Relaxed structures: BaAgGa3

In BaAgGa3, every Ba atom was replaced by Ca, Sr or Eu. Each began in the structure of BaAgGa3, and the atoms and the lattice relaxed within its symmetry.

BaAgGa3 (I4mm), relaxed in SCAN+rVV10 (VASP):
{"group": "I4mm", "cell": {"a": 4.517, "c": 11.009}, "sites": [["Ag", "2a", 0, 0, 0.6258], ["Ba", "2a", 0, 0, 0.0013], ["Ga", "2a", 0, 0, 0.3841], ["Ga", "4b", 0, 0.5, 0.2522]]}

CaAgGa3 (I4mm), relaxed in r2SCAN (VASP):
{"group": "I4mm", "cell": {"a": 4.182, "c": 11.455}, "sites": [["Ag", "2a", 0, 0, 0.6135], ["Ca", "2a", 0, 0, 0.0003], ["Ga", "2a", 0, 0, 0.3919], ["Ga", "4b", 0, 0.5, 0.255]]}

CaAgGa3 (I4mm), relaxed in SCAN+rVV10 (VASP):
{"group": "I4mm", "cell": {"a": 4.149, "c": 11.351}, "sites": [["Ag", "2a", 0, 0, 0.6132], ["Ca", "2a", 0, 0, 0.0016], ["Ga", "2a", 0, 0, 0.3934], ["Ga", "4b", 0, 0.5, 0.2538]]}

SrAgGa3 (I4mm), relaxed in SCAN+rVV10 (VASP):
{"group": "I4mm", "cell": {"a": 4.306, "c": 11.228}, "sites": [["Ag", "2a", 0, 0, 0.6182], ["Ga", "2a", 0, 0, 0.3897], ["Ga", "4b", 0, 0.5, 0.2534], ["Sr", "2a", 0, 0, 0.0011]]}

EuAgGa3 (I4mm), spin-polarized, not the ground state, relaxed in r2SCAN (VASP):
{"group": "I4mm", "cell": {"a": 4.274, "c": 11.206}, "sites": [["Ag", "2a", 0, 0, 0.619], ["Eu", "2a", 0, 0, 0.9961], ["Ga", "2a", 0, 0, 0.3916], ["Ga", "4b", 0, 0.5, 0.2545]]}

EuAgGa3 (I4mm), spin-polarized, not the ground state, relaxed in SCAN+rVV10 (VASP):
{"group": "I4mm", "cell": {"a": 4.227, "c": 11.112}, "sites": [["Ag", "2a", 0, 0, 0.6186], ["Eu", "2a", 0, 0, 0.9958], ["Ga", "2a", 0, 0, 0.3932], ["Ga", "4b", 0, 0.5, 0.254]]}

CaAgGa3 (I4mm), held on the lattice of BaAgGa3, relaxed in PBEsol (VASP):
{"group": "I4mm", "cell": {"a": 4.496, "c": 11.004}, "sites": [["Ag", "2a", 0, 0, 0.6216], ["Ca", "2a", 0, 0, 0.0009], ["Ga", "2a", 0, 0, 0.3884], ["Ga", "4b", 0, 0.5, 0.2524]]}

CaAgGa3 (I4mm), held on the lattice of BaAgGa3, relaxed in r2SCAN (VASP):
{"group": "I4mm", "cell": {"a": 4.538, "c": 11.17}, "sites": [["Ag", "2a", 0, 0, 0.6209], ["Ca", "2a", 0, 0, 0.0016], ["Ga", "2a", 0, 0, 0.3876], ["Ga", "4b", 0, 0.5, 0.2528]]}

CaAgGa3 (I4mm), held on the lattice of BaAgGa3, relaxed in SCAN+rVV10 (VASP):
{"group": "I4mm", "cell": {"a": 4.518, "c": 11.004}, "sites": [["Ag", "2a", 0, 0, 0.6223], ["Ca", "2a", 0, 0, 0.0002], ["Ga", "2a", 0, 0, 0.3905], ["Ga", "4b", 0, 0.5, 0.2514]]}
